Relaxed structures: Ta3NbN4O4

In Ta3NbN4O4, one Ta atom in 12 (site 1 of 3) was replaced by Ti or Mo. All runs used one cell of 48 atoms, in which the atoms and the lattice relaxed.

Ti substituting for Ta (site 1 of 3) in Ta3NbN4O4 (Cm), 1 in 12, spin-polarized, relaxed in r2SCAN:
48
Lattice="0 7.7097 0 2.0332 -3.8549 -6.4226 -12.99 0 0.0123" pbc="T T T"
N 1.047 -1.915 -5.562
N 1.047 1.915 -5.562
N -7.892 -1.933 -5.45
N -5.469 0 -5.545
N -1.411 0 -5.514
N -7.892 1.933 -5.45
N -5.459 3.855 -5.529
N -1.376 3.855 -5.49
Ta -0.842 -1.936 -5.174
Ta -0.842 1.936 -5.174
Nb -10.071 -1.928 -5.062
O -3.112 -1.926 -5.072
Ta -7.363 0 -5.122
Nb -3.621 0 -5.099
Nb -10.071 1.928 -5.062
O -3.112 1.926 -5.072
O -9.616 3.855 -5.059
Ta -7.348 3.855 -5.075
Nb -3.602 3.855 -5.089
O -9.605 0 -5.042
O -0.782 -1.915 -3.268
O -0.782 1.915 -3.268
O -7.249 0 -3.234
O -3.703 0 -3.179
O -10.172 1.935 -3.155
O -7.271 3.855 -3.214
O -3.685 3.855 -3.174
O -10.172 5.775 -3.155
O -1.299 0 -1.354
O -1.309 3.855 -1.372
Ta -7.408 0 -1.313
Ta -3.645 0 -1.27
O -7.838 1.932 -1.33
Ta -0.885 1.93 -1.346
Ti -7.371 3.855 -1.344
Ta -3.653 3.855 -1.267
O -7.838 5.778 -1.33
Ta -0.885 5.78 -1.346
Ta -10.089 1.925 -1.233
Ta -10.089 5.785 -1.233
N -3.058 1.926 -0.965
N -3.058 5.784 -0.965
N -9.553 0 -0.926
N -5.508 0 -0.864
N -11.984 1.945 -0.873
N -9.555 3.855 -0.897
N -5.531 3.855 -0.892
N -11.984 5.765 -0.873

Ti substituting for Ta (site 1 of 3) in Ta3NbN4O4 (Cm), 1 in 12, spin-polarized, relaxed in PBEsol:
48
Lattice="0 7.7088 0 2.0207 -3.8544 -6.3859 -12.9747 0 -0.0083" pbc="T T T"
N 1.032 -1.929 -5.527
N -5.467 0 -5.516
N -1.398 0 -5.477
N 1.032 1.929 -5.527
N -5.465 3.854 -5.5
N -1.389 3.854 -5.463
N -7.892 -1.931 -5.442
N -7.892 1.931 -5.442
Nb -10.067 -1.926 -5.076
O -3.115 -1.927 -5.06
Ta -0.87 -1.931 -5.141
O -9.615 0 -5.053
Ta -7.356 0 -5.13
Nb -3.611 0 -5.113
Nb -10.067 1.926 -5.076
O -3.115 1.927 -5.06
Ta -0.87 1.931 -5.141
Ta -7.362 3.854 -5.056
Nb -3.596 3.854 -5.08
O -9.606 3.854 -5.049
O -0.785 -1.92 -3.243
O -7.276 0 -3.232
O -3.672 0 -3.175
O -10.167 1.926 -3.164
O -0.785 1.92 -3.243
O -7.29 3.854 -3.196
O -3.661 3.854 -3.166
O -10.167 5.783 -3.164
Ta -7.408 0 -1.312
Ta -3.625 0 -1.277
O -1.315 0 -1.343
Ta -10.056 1.932 -1.253
O -7.83 1.932 -1.327
Ta -0.883 1.93 -1.317
Ti -7.396 3.854 -1.313
Ta -3.653 3.854 -1.256
O -1.304 3.854 -1.348
Ta -10.056 5.777 -1.253
O -7.83 5.777 -1.327
Ta -0.883 5.779 -1.317
N -3.059 1.928 -0.959
N -3.059 5.781 -0.959
N -9.54 0 -0.934
N -5.498 0 -0.874
N -11.966 1.931 -0.885
N -9.547 3.854 -0.923
N -5.527 3.854 -0.888
N -11.966 5.778 -0.885

Mo substituting for Ta (site 1 of 3) in Ta3NbN4O4 (Cm), 1 in 12, spin-polarized, relaxed in r2SCAN:
48
Lattice="0 7.7193 0 2.0208 -3.8597 -6.4149 -13.0121 0 -0.02" pbc="T T T"
N 1.032 -1.908 -5.557
N -5.445 0 -5.556
N 1.032 1.908 -5.557
N -7.925 -1.926 -5.49
N -1.439 0 -5.498
N -7.925 1.926 -5.49
N -5.49 3.86 -5.528
N -1.385 3.86 -5.485
Ta -0.857 -1.927 -5.154
Ta -7.351 0 -5.183
Ta -0.857 1.927 -5.154
Nb -10.098 -1.925 -5.083
O -3.142 -1.931 -5.086
O -9.636 0 -5.076
Nb -10.098 1.925 -5.083
O -3.142 1.931 -5.086
O -9.649 3.86 -5.107
Ta -7.389 3.86 -5.117
Nb -3.642 3.86 -5.104
Nb -3.608 0 -5.007
O -0.811 -1.928 -3.256
O -7.278 0 -3.28
O -0.811 1.928 -3.256
O -7.388 3.86 -3.256
O -10.2 1.939 -3.189
O -3.681 3.86 -3.17
O -10.2 5.781 -3.189
O -3.691 0 -3.149
Ta -7.439 0 -1.363
O -7.839 1.925 -1.371
O -1.368 3.86 -1.365
O -7.839 5.794 -1.371
O -1.302 0 -1.344
Ta -10.116 1.942 -1.259
Ta -0.875 1.92 -1.323
Mo -7.315 3.86 -1.299
Ta -3.572 3.86 -1.276
Ta -10.116 5.777 -1.259
Ta -0.875 5.799 -1.323
Ta -3.66 0 -1.198
N -9.561 0 -0.971
N -3.079 1.93 -0.959
N -5.553 3.86 -0.986
N -3.079 5.79 -0.959
N -5.531 0 -0.876
N -12.014 1.947 -0.919
N -9.57 3.86 -0.95
N -12.014 5.772 -0.919

Mo substituting for Ta (site 1 of 3) in Ta3NbN4O4 (Cm), 1 in 12, spin-polarized, relaxed in PBEsol:
48
Lattice="0 7.7233 0 2.0103 -3.8617 -6.3772 -12.9879 0 -0.0336" pbc="T T T"
N -7.913 -1.928 -5.465
N 1.022 -1.91 -5.516
N -5.447 0 -5.538
N -1.44 0 -5.47
N -7.913 1.928 -5.465
N 1.022 1.91 -5.516
N -5.486 3.862 -5.496
N -1.39 3.862 -5.455
Ta -7.356 0 -5.16
Nb -10.075 -1.926 -5.085
O -3.143 -1.933 -5.071
Ta -0.874 -1.929 -5.131
O -9.624 0 -5.076
Nb -10.075 1.926 -5.085
O -3.143 1.933 -5.071
Ta -0.874 1.929 -5.131
O -9.64 3.862 -5.092
Ta -7.387 3.862 -5.102
Nb -3.624 3.862 -5.095
Nb -3.599 0 -5.016
O -7.283 0 -3.264
O -0.826 -1.928 -3.234
O -10.166 1.93 -3.186
O -0.826 1.928 -3.234
O -7.391 3.862 -3.228
O -3.665 3.862 -3.163
O -10.166 5.793 -3.186
O -3.674 0 -3.149
O -7.815 1.933 -1.358
O -7.815 5.79 -1.358
Ta -7.43 0 -1.339
O -1.308 0 -1.329
Ta -10.089 1.942 -1.262
Ta -0.886 1.923 -1.3
Mo -7.325 3.862 -1.288
Ta -3.571 3.862 -1.268
O -1.362 3.862 -1.348
Ta -10.089 5.782 -1.262
Ta -0.886 5.8 -1.3
Ta -3.639 0 -1.207
N -9.547 0 -0.967
N -3.077 1.931 -0.958
N -9.549 3.862 -0.964
N -5.545 3.862 -0.981
N -3.077 5.792 -0.958
N -5.517 0 -0.884
N -11.989 1.947 -0.926
N -11.989 5.776 -0.926
